Relaxed structures: GeSi3O8

The amount of Al in GeSi3O8 was varied, by putting it in place of one Si atom (site 2 of 2) in cells of 36 and 24 atoms. In each cell the atoms and the lattice relaxed.

Al substituting for Si (site 2 of 2) in GeSi3O8 (C2/m), 11.1% Al, relaxed in PBEsol (VASP):
36
Lattice="-5.0375 -0.0192 4.2631 2.1337 -4.6445 4.2837 3.011 4.5902 4.271" pbc="T T T"
Ge 0 0 0
Si 1.067 -2.322 2.142
Si -2.519 -0.01 2.132
O -1.065 0.682 2.915
O 0.03 -1.661 3.397
O 1.536 0.726 3.43
Al -1.452 -2.332 4.273
Ge 0.044 -0.041 4.272
Si 1.526 2.274 4.277
O 2.213 -2.987 5.127
O -1.431 -0.707 5.145
O 0.112 1.638 5.112
O 1.532 3.829 5.116
O -0.29 -3.089 5.6
O 1.157 -0.775 5.642
O -3.9 -0.732 5.622
O -2.431 1.591 5.555
O 2.623 1.553 5.573
Si 1.099 -2.369 6.424
Si 2.568 -0.052 6.431
Si -2.461 -0.021 6.387
Si -0.991 2.296 6.394
O -2.516 -1.627 7.245
O -1.05 0.702 7.176
O 4.007 0.658 7.196
O 0.397 3.016 7.218
O 2.538 -1.665 7.263
O -1.425 -3.902 7.702
O -0.005 -1.712 7.706
O 1.538 0.633 7.673
O -2.106 2.913 7.691
Si -1.419 -2.348 8.541
Ge 0.063 -0.032 8.546
O -1.428 -0.8 9.388
O 0.077 1.587 9.421
O 1.172 -0.755 9.903

Al substituting for Si (site 2 of 2) in GeSi3O8 (C2/m), 16.7% Al, relaxed in PBEsol (VASP):
{"group": "C2/m", "cell": {"a": 12.009, "b": 5.5, "c": 8.555, "beta": 134.55}, "sites": [["Al", "2c", 0, 0, 0.5], ["Ge", "2a", 0, 0, 0], ["Ge", "2d", 0, 0.5, 0.5], ["O", "4i", 0.1521, 0.5, 0.3037], ["O", "4i", 0.1549, 0, 0.8155], ["O", "4i", 0.1567, 0, 0.3134], ["O", "4i", 0.1594, 0.5, 0.8124], ["O", "8j", 0.0986, 0.2621, 0.9997], ["O", "8j", 0.103, 0.2488, 0.4995], ["Si", "2b", 0, 0.5, 0], ["Si", "4e", 0.25, 0.25, 0], ["Si", "4f", 0.25, 0.25, 0.5]]}
